Relaxed structures: Zn8Te3Se5

In Zn8Te3Se5, every Zn atom was replaced by Mg, Mn, Cd or Hg. Each began in the structure of Zn8Te3Se5, and the atoms and the lattice relaxed within its symmetry.

Zn8Te3Se5 (Cm), relaxed in rVV10:
{"group": "Cm", "cell": {"a": 14.269, "b": 8.396, "c": 8.434, "beta": 125.35}, "sites": [["Se", "2a", 0.256, 0, 0.7567], ["Se", "4b", 0.0015, 0.2503, 0.254], ["Se", "4b", 0.4998, 0.2488, 0.743], ["Te", "2a", 0.231, 0, 0.2576], ["Te", "2a", 0.2313, 0.5, 0.2522], ["Te", "2a", 0.2722, 0.5, 0.745], ["Zn", "2a", 0.1162, 0, 0.8735], ["Zn", "2a", 0.1175, 0.5, 0.8685], ["Zn", "2a", 0.3817, 0, 0.1226], ["Zn", "2a", 0.3831, 0.5, 0.1287], ["Zn", "4b", 0.1349, 0.247, 0.6192], ["Zn", "4b", 0.3692, 0.2491, 0.3814]]}

Zn8Te3Se5 (Cm), relaxed in r2SCAN+rVV10:
{"group": "Cm", "cell": {"a": 14.224, "b": 8.249, "c": 8.389, "beta": 126.12}, "sites": [["Se", "2a", 0.2538, 0, 0.7475], ["Se", "4b", 0.0026, 0.2517, 0.264], ["Se", "4b", 0.4988, 0.2494, 0.7415], ["Te", "2a", 0.2332, 0, 0.2121], ["Te", "2a", 0.2333, 0.5, 0.2175], ["Te", "2a", 0.2698, 0.5, 0.7921], ["Zn", "2a", 0.1167, 0, 0.3631], ["Zn", "2a", 0.1206, 0.5, 0.3756], ["Zn", "2a", 0.379, 0, 0.6325], ["Zn", "2a", 0.382, 0.5, 0.6327], ["Zn", "4b", 0.1334, 0.2459, 0.6474], ["Zn", "4b", 0.371, 0.2495, 0.3606]]}

Cd8Te3Se5 (Cm), relaxed in rVV10 (doubtful):
{"group": "Cm", "cell": {"a": 14.405, "b": 9.127, "c": 8.652, "beta": 121.4}, "sites": [["Cd", "2a", 0.1108, 0, 0.8805], ["Cd", "2a", 0.1122, 0.5, 0.8729], ["Cd", "2a", 0.3875, 0, 0.1165], ["Cd", "2a", 0.3885, 0.5, 0.1238], ["Cd", "4b", 0.1409, 0.2469, 0.6128], ["Cd", "4b", 0.3634, 0.2489, 0.3871], ["Se", "2a", 0.2611, 0, 0.7504], ["Se", "4b", 0.0061, 0.2508, 0.247], ["Se", "4b", 0.4953, 0.249, 0.7501], ["Te", "2a", 0.2252, 0, 0.2657], ["Te", "2a", 0.2258, 0.5, 0.2579], ["Te", "2a", 0.2775, 0.5, 0.7383]]}

Cd8Te3Se5 (Cm), relaxed in r2SCAN+rVV10:
{"group": "Cm", "cell": {"a": 14.347, "b": 9.012, "c": 8.615, "beta": 122.02}, "sites": [["Cd", "2a", 0.1096, 0, 0.8779], ["Cd", "2a", 0.1146, 0.5, 0.871], ["Cd", "2a", 0.3857, 0, 0.1189], ["Cd", "2a", 0.3887, 0.5, 0.1255], ["Cd", "4b", 0.1413, 0.2459, 0.6113], ["Cd", "4b", 0.3635, 0.2496, 0.3887], ["Se", "2a", 0.2583, 0, 0.7552], ["Se", "4b", 0.0022, 0.2512, 0.2502], ["Se", "4b", 0.4994, 0.2482, 0.7472], ["Te", "2a", 0.2274, 0, 0.2616], ["Te", "2a", 0.2278, 0.5, 0.2542], ["Te", "2a", 0.2753, 0.5, 0.7412]]}

Hg8Te3Se5 (Cm), relaxed in r2SCAN+rVV10:
{"group": "Cm", "cell": {"a": 14.658, "b": 8.93, "c": 8.822, "beta": 122.65}, "sites": [["Hg", "2a", 0.0137, 0.5, 0.7877], ["Hg", "2a", 0.2218, 0, 0.9823], ["Hg", "2a", 0.29, 0.5, 0.0156], ["Hg", "2a", 0.4853, 0, 0.2161], ["Hg", "4b", 0.1475, 0.2531, 0.6057], ["Hg", "4b", 0.3541, 0.243, 0.4027], ["Se", "2a", 0.2693, 0, 0.7478], ["Se", "4b", 0.015, 0.2257, 0.7483], ["Se", "4b", 0.4842, 0.2747, 0.2556], ["Te", "2a", 0.2115, 0, 0.2741], ["Te", "2a", 0.2199, 0.5, 0.2412], ["Te", "2a", 0.2868, 0.5, 0.7107]]}

Mn8Te3Se5 (Cm), held on the lattice of Zn8Te3Se5, spin-polarized, relaxed in rVV10:
{"group": "Cm", "cell": {"a": 14.259, "b": 8.396, "c": 8.428, "beta": 125.3}, "sites": [["Mn", "2a", 0.1003, 0, 0.8209], ["Mn", "2a", 0.118, 0.5, 0.8949], ["Mn", "2a", 0.3853, 0, 0.1237], ["Mn", "2a", 0.4009, 0.5, 0.1806], ["Mn", "4b", 0.1106, 0.2442, 0.6098], ["Mn", "4b", 0.3839, 0.2607, 0.3852], ["Se", "2a", 0.2552, 0.5, 0.266], ["Se", "4b", 0.0084, 0.2538, 0.2548], ["Se", "4b", 0.4913, 0.2462, 0.7442], ["Te", "2a", 0.2408, 0, 0.234], ["Te", "2a", 0.255, 0.5, 0.7646], ["Te", "2a", 0.2561, 0, 0.7272]]}

Mn8Te3Se5 (Cm), held on the lattice of Zn8Te3Se5, spin-polarized, relaxed in r2SCAN+rVV10 (doubtful):
{"group": "Cm", "cell": {"a": 14.225, "b": 8.25, "c": 8.389, "beta": 126.14}, "sites": [["Mn", "2a", 0.115, 0, 0.3602], ["Mn", "2a", 0.1225, 0.5, 0.3855], ["Mn", "2a", 0.3777, 0, 0.6277], ["Mn", "2a", 0.382, 0.5, 0.6307], ["Mn", "4b", 0.1364, 0.2436, 0.6566], ["Mn", "4b", 0.3699, 0.2498, 0.3558], ["Se", "2a", 0.2612, 0, 0.7603], ["Se", "4b", 0.0006, 0.2536, 0.2544], ["Se", "4b", 0.4999, 0.2483, 0.7486], ["Te", "2a", 0.2249, 0.5, 0.2031], ["Te", "2a", 0.2256, 0, 0.1918], ["Te", "2a", 0.2774, 0.5, 0.8096]]}
